Trigonal W3SnSSe7 from first principles

This crystal was derived from W3MoSSe7 (P3m1; itself made from WSe2 by substitution) by replacing Mo by Sn.

PBE+D3(BJ): plane-wave DFT (GPAW), gave the structure

Computing times, on virtual CPUs of a shared server
Method | k-points | One run
PBE+D3(BJ) (GPAW) | 11×11×1 | 2.4 min on 8 CPUs
One run is the wall time to compute the 12-atom cell from scratch, at fixed geometry with those k-points, plus any analysis of its bands, orbitals and charges, which differs between methods.

The density of states is a broadened average over interpolated bands, and can be 20% or more from the value at the Fermi level itself. The formation energy's elemental references include the S8 molecule.

The crystal is trigonal (P3m1). Its primitive cell in extended XYZ format, in Å:
12
Lattice="3.3043 0 0 -1.6522 2.8616 0 0 0 26.1317" pbc="T T T"
S 0 0 4.663
Se 1.652 0.954 11.776
Se 1.652 0.954 7.691
Se 0 0 1.466
Se 1.652 0.954 24.575
Se 0 0 18.211
Se 1.652 0.954 21.225
Se 0 0 14.861
Sn 0 0 9.73
W 1.652 0.954 3.154
W 0 0 22.901
W 1.652 0.954 16.536

Method | Formation energy (eV/atom) | Volume per atom (Å³) | Density of states within 0.4 eV of E_F (states/eV per atom)
PBE+D3(BJ) | −0.420 | 20.59 | 0.17

It has no band gap in PBE+D3(BJ), and the states at the Fermi level are mainly Se p. The tight-binding model GFN1-xTB disagrees on the volume per atom, giving 18.77 Å³.